Magnetic moments of Lu5Cr6In11 (Amm2)

The starting structure is that of La5Ni6In11 (Cmmm), with Ni replaced by Cr, and La replaced by Lu.

VASP relaxed the atoms and the lattice in PBE, with PBE PAW potentials (Cr_pv, In_d, Lu_3), a 520 eV cutoff, Gaussian smearing of 0.1 eV and 3×3×6 k-points along the computed cell's own vectors. The spins are collinear and spin–orbit coupling is left out, so no moment has an orbital part. An atom's moment is the part within a sphere round it, so the atoms' moments needn't add up to the cell's. In a test, such moments on V to Ni lay typically 0.2 to 0.4 μB from measured ordered moments. In a test, a search of spin orders like the one below ended with antiparallel spins for three in four known antiferromagnets, and with parallel ones for seven in eight ferromagnets.

Computing times, on virtual CPUs of a shared Intel Xeon server
Method | k-points | Work | Runs | Total CPU time
PBE (VASP) | 3×3×6 | 1 cell of 22 atoms, relaxed | 15 | 37 h
A total includes any relaxation, mostly from another method's geometry, and further runs for band edges, spin states, other properties or references, whose cells and meshes can differ.

The PBE formation energy is against the pure elements, each relaxed by the same method, and has no fitted corrections. In a test on known compounds, such values lay typically 0.05 eV per atom from measured enthalpies, and over 0.18 in one case of ten.

The crystal is orthorhombic (Amm2). Its 22-atom cell in POSCAR format:
Lu5Cr6In11
1.0
7.4284 -7.4134 0
7.4284 7.4134 0
0 0 4.4866
Cr In Lu
6 11 5
Direct
0.2933 0.4504 0
0.6971 0.5467 0
0.5496 0.7067 0
0.4533 0.3029 0
0.1016 0.0978 0.5
0.9022 0.8984 0.5
0.1399 0.5345 0.5
0.854 0.4631 0.5
0.4655 0.8601 0.5
0.5369 0.146 0.5
0.7116 0.2884 0
0.2901 0.7099 0
0.1589 0.8411 0.5
0.8452 0.1548 0.5
0.2807 0.2807 0.5
0.7193 0.7193 0.5
0.0028 0.9972 0
0.0372 0.3053 0
0.9595 0.6894 0
0.6947 0.9628 0
0.3106 0.0405 0
0.4959 0.5041 0.5

Spin moments in μB, in the same order of atoms:
PBE: 2.93 2.92 −2.94 −2.91 3.21 −3.21 −0.03 −0.03 0.03 0.03 0.00 0.00 0.00 0.00 −0.01 0.01 0.00 0.02 0.02 −0.02 −0.02 0.00

Net spin moment of the 22-atom cell: PBE gives 0.00 μB
Formation energy: PBE gives 0.032 eV/atom
Volume: PBE gives 22.46 Å³ per atom

In PBE the state given has antiparallel spins that cancel, and no gap or one of under 0.1 eV. Its spins started with sizes of 3 μB on Cr. The crystal was first relaxed from a start with parallel spins, and two other patterns of signs were then tried at that geometry. The lower lay 99 meV per atom of Cr below the first state, so it was relaxed in its turn and is the one given. The first had parallel spins, with a net moment of 20.54 μB for this cell. An order that wasn't tried may lie lower. The relaxation kept the symmetry of the atoms and their starting spins. Any distortions of under 0.02 Å were then averaged out. The crystal started in the space group Cmmm and ended in Amm2. That change may belong to this one state at 0 K, and need not be seen in a sample.

As the formation energy is positive, the crystal is unstable against its elements in this method.